Crystal record: Zn2AlNO2 (Cmc21)

This crystal was derived from Zn2GaNO2 (Cmc21) by replacing Ga by Al.

Method
Structure relaxed by r2SCAN in our DFT code. Also run on that structure: the hybrid HSE06 (our DFT code). Relaxed separately: PBEsol (our DFT code).

Computing times, on virtual CPUs of a shared AMD EPYC server
Method | k-points | One run
r2SCAN (our DFT code) | 6×6×5 | 46 s on 1 CPU
PBEsol (our DFT code) | 6×6×5 | 28 s on 1 CPU
r2SCAN+rVV10 (VASP) | 6×6×5 | not given
r2SCAN-L (VASP) | 6×6×5 | not given
HSE06 (our DFT code) | 3×3×3 | 39 s on 1 CPU
sX-LDA (VASP) | 3×3×3 | not given
One run is the wall time to compute the 12-atom cell from scratch, at fixed geometry with those k-points, plus any analysis of its bands, orbitals and charges, which differs between methods.

For the thermal conductivity, force constants were fitted to randomly displaced supercells, with k-meshes of their own, for the phonons' Boltzmann equation with three-phonon, four-phonon and isotope scattering. The crystal is perfect, ordered and at its 0 K volume, and conduction and scattering by electrons are left out. With r2SCAN or PBEsol, half of about 90 measured crystals came within a fifth and nine in ten within a factor of 2, not counting the softest and most anharmonic, for which no value is given. A learned potential lacks long-range dipole forces, and is typically 10 to 25% from DFT.

Structure
The crystal is orthorhombic (Cmc21). Its primitive cell in extended XYZ format, in Å:
12
Lattice="4.7312 -2.7653 0 4.7312 2.7653 0 0 0 5.1694" pbc="T T T"
N 4.731 -0.803 0.728
N 4.731 0.803 3.313
O 6.198 -1.791 3.127
O 3.264 1.791 0.542
O 3.264 -1.791 3.127
O 6.198 1.791 0.542
Zn 6.239 -1.797 0.002
Zn 3.223 1.797 2.586
Zn 3.223 -1.797 0.002
Zn 6.239 1.797 2.586
Al 4.731 -0.882 2.567
Al 4.731 0.882 5.152

Properties
Property | Method and value
Band gap (eV) | r2SCAN gives 2.30, HSE06 gives 3.31, PBEsol gives 1.78
Formation energy (eV/atom) | r2SCAN gives −1.691, PBEsol gives −1.528
Volume per atom (Å³) | r2SCAN gives 11.27, PBEsol gives 11.26
Mean lattice thermal conductivity at 300 K (W/(m K)) | r2SCAN gives 25.4, PBEsol gives 23.8

In r2SCAN the valence edge is mainly N p and O p.

Stability
At 0 K, r2SCAN finds no imaginary vibration at the zone centre.